Relaxed structures: AgSbO3

In AgSbO3, one Sb atom in 8 was replaced by P, Ge or Sn. All runs used one cell of 40 atoms, in which the atoms and the lattice relaxed.

AgSbO3 (Fd-3m), relaxed in r2SCAN:
{"group": "Fd-3m", "origin": 2, "cell": {"a": 10.285}, "sites": [["Ag", "16c", 0, 0, 0], ["O", "48f", 0.0743, 0.375, 0.875], ["Sb", "16d", 0, 0, 0.5]]}

AgSbO3 (Fd-3m), relaxed in r2SCAN+D3(BJ):
{"group": "Fd-3m", "origin": 2, "cell": {"a": 10.251}, "sites": [["Ag", "16c", 0, 0, 0], ["O", "48f", 0.0747, 0.375, 0.875], ["Sb", "16d", 0, 0, 0.5]]}

P substituting for Sb in AgSbO3 (Fd-3m), 1 in 8, relaxed in r2SCAN:
{"group": "P2/m", "cell": {"a": 7.114, "b": 7.234, "c": 10.132, "beta": 91.22}, "sites": [["Ag", "1b", 0, 0.5, 0], ["Ag", "1c", 0, 0, 0.5], ["Ag", "1e", 0.5, 0.5, 0], ["Ag", "1g", 0.5, 0, 0.5], ["Ag", "4o", 0.2519, 0.2088, 0.2637], ["O", "2m", 0.249, 0, 0.6743], ["O", "2m", 0.2714, 0, 0.0594], ["O", "2n", 0.2489, 0.5, 0.4245], ["O", "2n", 0.2667, 0.5, 0.8339], ["O", "4o", 0.0384, 0.1994, 0.8716], ["O", "4o", 0.0565, 0.302, 0.6263], ["O", "4o", 0.4505, 0.173, 0.8875], ["O", "4o", 0.4571, 0.2995, 0.6311], ["P", "1d", 0.5, 0, 0], ["Sb", "1a", 0, 0, 0], ["Sb", "1f", 0, 0.5, 0.5], ["Sb", "1h", 0.5, 0.5, 0.5], ["Sb", "4o", 0.2555, 0.2459, 0.7569]]}

P substituting for Sb in AgSbO3 (Fd-3m), 1 in 8, relaxed in PBE:
{"group": "P2/m", "cell": {"a": 7.209, "b": 7.343, "c": 10.273, "beta": 91.37}, "sites": [["Ag", "1b", 0, 0.5, 0], ["Ag", "1c", 0, 0, 0.5], ["Ag", "1e", 0.5, 0.5, 0], ["Ag", "1g", 0.5, 0, 0.5], ["Ag", "4o", 0.2518, 0.206, 0.2652], ["O", "2m", 0.2482, 0, 0.6731], ["O", "2m", 0.2724, 0, 0.0601], ["O", "2n", 0.2487, 0.5, 0.4238], ["O", "2n", 0.2687, 0.5, 0.8364], ["O", "4o", 0.0365, 0.2004, 0.8713], ["O", "4o", 0.0553, 0.3014, 0.6264], ["O", "4o", 0.4515, 0.1731, 0.888], ["O", "4o", 0.4587, 0.2984, 0.6317], ["P", "1d", 0.5, 0, 0], ["Sb", "1a", 0, 0, 0], ["Sb", "1f", 0, 0.5, 0.5], ["Sb", "1h", 0.5, 0.5, 0.5], ["Sb", "4o", 0.2555, 0.2455, 0.7571]]}

P substituting for Sb in AgSbO3 (Fd-3m), 1 in 8, relaxed in r2SCAN+D3(BJ):
{"group": "P2/m", "cell": {"a": 7.09, "b": 7.21, "c": 10.098, "beta": 91.18}, "sites": [["Ag", "1b", 0, 0.5, 0], ["Ag", "1c", 0, 0, 0.5], ["Ag", "1e", 0.5, 0.5, 0], ["Ag", "1g", 0.5, 0, 0.5], ["Ag", "4o", 0.2517, 0.2078, 0.2646], ["O", "2m", 0.249, 0, 0.674], ["O", "2m", 0.2714, 0, 0.0592], ["O", "2n", 0.2489, 0.5, 0.4238], ["O", "2n", 0.2666, 0.5, 0.8343], ["O", "4o", 0.0376, 0.1998, 0.8715], ["O", "4o", 0.0563, 0.3017, 0.6262], ["O", "4o", 0.4509, 0.1732, 0.8874], ["O", "4o", 0.4572, 0.2992, 0.631], ["P", "1d", 0.5, 0, 0], ["Sb", "1a", 0, 0, 0], ["Sb", "1f", 0, 0.5, 0.5], ["Sb", "1h", 0.5, 0.5, 0.5], ["Sb", "4o", 0.2555, 0.2459, 0.757]]}
